Computed properties of SrRuCoAs2 (I-4m2)

The starting structure is a calculated one, made by putting other elements into a structure from the Materials Project or the Crystallography Open Database and relaxing it with the learned potential PET-OMat.

We optimised the atoms and lattice with plane-wave r2SCAN in our DFT code, keeping the symmetry. For comparison we relaxed it with the hybrid HSE06 (our DFT code).

Computing times, on virtual CPUs of a shared AMD EPYC server
Method | k-points | One run
r2SCAN (our DFT code) | 9×9×9 | 66 s on 1 CPU
r2SCAN+SOC (our DFT code) | 9×9×9 | 1.9 min on 1 CPU
HSE06 (our DFT code) | 7×7×7 | 65 s on 4 CPUs
HSE12+SOC (our DFT code) | 7×7×7 | 2.6 min on 16 CPUs
PBEsol+DMFT (w2dynamics) | 10×10×10 | not given
One run is the wall time to compute the 5-atom cell from scratch, at fixed geometry with those k-points, plus any analysis of its bands, orbitals and charges, which differs between methods. DMFT's k-points and times are for primitive cells, which can have fewer atoms, and one run covers its bands and all the iterations of its loop.

The properties listed below are for a state with no moment on Co. The plasma energy is the unscreened one, from the bands' slopes on the Fermi surface, which was sampled on a fine grid of its own, and not on the k-mesh. It is not the plasmon's energy, which is shifted by transitions between bands. Among metals that have been measured, Drude fits to optical data mostly come within 10% of such values for simple and noble metals. They are up to about 40% lower for transition metals and their compounds, and lower still for strongly correlated ones. The mean over directions is a root mean square, and can be far from the value in any one direction: here the values in the basal plane and along c differ by a factor of up to 1.7. The resistivity is only the part that phonons cause in a perfect, ordered crystal, by the Boltzmann equation with harmonic phonons and no thermal expansion. In tests, half of 74 compounds measured 1.1 to 2 times r2SCAN's value, or 1.2 to 2.1 times PBEsol's, in part from their defects. A quarter measured more, carbides often several times as much, and a few about a third less than was computed. The mean over directions is the inverse of the mean conductivity, and is near a polycrystal's value. HSE06 tends to make a metal's bands too wide and its moments too large, so a GGA is often nearer to measurement.

Method | Formation energy (eV/atom) | Volume per atom (Å³) | Resistivity from phonons at 300 K (mean over directions), in μΩ cm | Drude plasma energy (mean over directions), in eV
r2SCAN | −0.684 | 19.08 | 40.1 | 3.19
HSE06 | −0.618 | 18.76 | n/a | n/a

It has no band gap in r2SCAN. It has none in HSE06 or HSE12+SOC either. Local-orbital BLYP in the program SIESTA disagrees on the volume per atom, giving 20.68 Å³. Dynamical mean-field theory (PBEsol+DMFT in w2dynamics; U = 7.3 eV and J = 0.88 eV on Co d; U = 4.7 eV and J = 0.62 eV on Ru d; a static U of 2 eV on As p) describes the paramagnet at 600 K. Such results depend on U and J, and some true Mott insulators stay metals. The paramagnet is a Fermi liquid. It has a mass enhancement of 1.2 and no large unscreened d moment.

At 0 K, r2SCAN finds no imaginary vibration in a supercell of 320 atoms.

data_SrRuCoAs2
_symmetry_space_group_name_H-M 'I-4m2'
_symmetry_Int_Tables_number 119
_cell_length_a 3.968
_cell_length_b 3.968
_cell_length_c 12.117
_cell_angle_alpha 90
_cell_angle_beta 90
_cell_angle_gamma 90
loop_
_atom_site_label
_atom_site_fract_x
_atom_site_fract_y
_atom_site_fract_z
Co1 0.5 0 0.25
As1 0 0 0.3569
Sr1 0 0 0
Ru1 0 0.5 0.25